Relaxed structures: SiO2

A uniaxial stress strained SiO2 along [1-100]. Positive strain is tensile. The atoms and the rest of the lattice relaxed, so that the only stress is the imposed one.

SiO2 (P6222), unstable to distortion according to a learned potential, relaxed in r2SCAN+D3(BJ) (VASP):
{"group": "P6_222", "cell": {"a": 5.05, "c": 5.538}, "sites": [["O", "6j", 0.208, 0.416, 0.5], ["Si", "3c", 0, 0.5, "2/3"]]}

SiO2 (P6222), -0.75% uniaxial strain along [1-100], relaxed in r2SCAN (VASP):
{"group": "C222", "cell": {"a": 5.067, "b": 8.702, "c": 5.566}, "sites": [["O", "4g", 0, 0.2084, 0], ["O", "8l", 0.1876, 0.3962, 0.667], ["Si", "2c", 0, 0.5, 0.5], ["Si", "4k", 0.25, 0.25, 0.8341]]}

SiO2 (P6222), -0.75% uniaxial strain along [1-100], relaxed in r2SCAN+D3(BJ) (VASP):
{"group": "C222", "cell": {"a": 5.055, "b": 8.681, "c": 5.559}, "sites": [["O", "4g", 0, 0.2079, 0], ["O", "8l", 0.1884, 0.3964, 0.667], ["Si", "2c", 0, 0.5, 0.5], ["Si", "4k", 0.25, 0.25, 0.8341]]}

SiO2 (P6222), +0.75% uniaxial strain along [1-100], relaxed in r2SCAN (VASP):
{"group": "C222", "cell": {"a": 5.057, "b": 8.834, "c": 5.523}, "sites": [["O", "4g", 0, 0.2086, 0], ["O", "8l", 0.1869, 0.3953, 0.6663], ["Si", "2c", 0, 0.5, 0.5], ["Si", "4k", 0.25, 0.25, 0.8325]]}

SiO2 (P6222), +0.75% uniaxial strain along [1-100], relaxed in r2SCAN+D3(BJ) (VASP):
{"group": "C222", "cell": {"a": 5.045, "b": 8.812, "c": 5.516}, "sites": [["O", "4g", 0, 0.2081, 0], ["O", "8l", 0.1877, 0.3956, 0.6663], ["Si", "2c", 0, 0.5, 0.5], ["Si", "4k", 0.25, 0.25, 0.8325]]}

SiO2 (P6222), +1.5% uniaxial strain along [1-100], relaxed in r2SCAN (VASP):
{"group": "C222", "cell": {"a": 5.053, "b": 8.899, "c": 5.501}, "sites": [["O", "4g", 0, 0.2088, 0], ["O", "8l", 0.1866, 0.395, 0.666], ["Si", "2c", 0, 0.5, 0.5], ["Si", "4k", 0.25, 0.25, 0.8317]]}

SiO2 (P6222), +1.5% uniaxial strain along [1-100], relaxed in r2SCAN+D3(BJ) (VASP):
{"group": "C222", "cell": {"a": 5.041, "b": 8.878, "c": 5.493}, "sites": [["O", "4g", 0, 0.2083, 0], ["O", "8l", 0.1874, 0.3952, 0.666], ["Si", "2c", 0, 0.5, 0.5], ["Si", "4k", 0.25, 0.25, 0.8317]]}

SiO2 (P6222), +1.5% uniaxial strain along [1-100], other dimensions held, relaxed in r2SCAN (VASP):
{"group": "C222", "cell": {"a": 5.062, "b": 8.899, "c": 5.544}, "sites": [["O", "4g", 0, 0.2095, 0], ["O", "8l", 0.1856, 0.3947, 0.6661], ["Si", "2c", 0, 0.5, 0.5], ["Si", "4k", 0.25, 0.25, 0.8319]]}

SiO2 (P6222), +1.5% uniaxial strain along [1-100], other dimensions held, relaxed in r2SCAN+D3(BJ) (VASP):
{"group": "C222", "cell": {"a": 5.05, "b": 8.878, "c": 5.538}, "sites": [["O", "4g", 0, 0.209, 0], ["O", "8l", 0.1863, 0.3949, 0.6661], ["Si", "2c", 0, 0.5, 0.5], ["Si", "4k", 0.25, 0.25, 0.8319]]}
